Relaxed structures: Al3O4

Hydrostatic pressure was applied to Al3O4. The atoms and the lattice relaxed at each pressure.

Al3O4 (Imma), at 1.5 GPa, relaxed in PBE:
{"group": "Imma", "cell": {"a": 5.552, "b": 6.076, "c": 8.104}, "sites": [["Al", "4a", 0, 0, 0], ["Al", "4d", 0.25, 0.25, 0.75], ["Al", "4e", 0, 0.25, 0.3482], ["O", "8h", 0, 0.0397, 0.7646], ["O", "8i", 0.2386, 0.25, 0.9909]]}

Al3O4 (Imma), at 3 GPa, relaxed in PBE:
{"group": "Imma", "cell": {"a": 5.534, "b": 6.061, "c": 8.081}, "sites": [["Al", "4b", 0, 0, 0.5], ["Al", "4c", 0.25, 0.25, 0.25], ["Al", "4e", 0, 0.25, 0.8477], ["O", "8h", 0, 0.0395, 0.2643], ["O", "8i", 0.2388, 0.25, 0.491]]}

Al3O4 (Imma), at 6 GPa, relaxed in PBE:
{"group": "Imma", "cell": {"a": 5.5, "b": 6.033, "c": 8.037}, "sites": [["Al", "4b", 0, 0, 0.5], ["Al", "4c", 0.25, 0.25, 0.25], ["Al", "4e", 0, 0.25, 0.8467], ["O", "8h", 0, 0.0392, 0.2638], ["O", "8i", 0.2392, 0.25, 0.491]]}
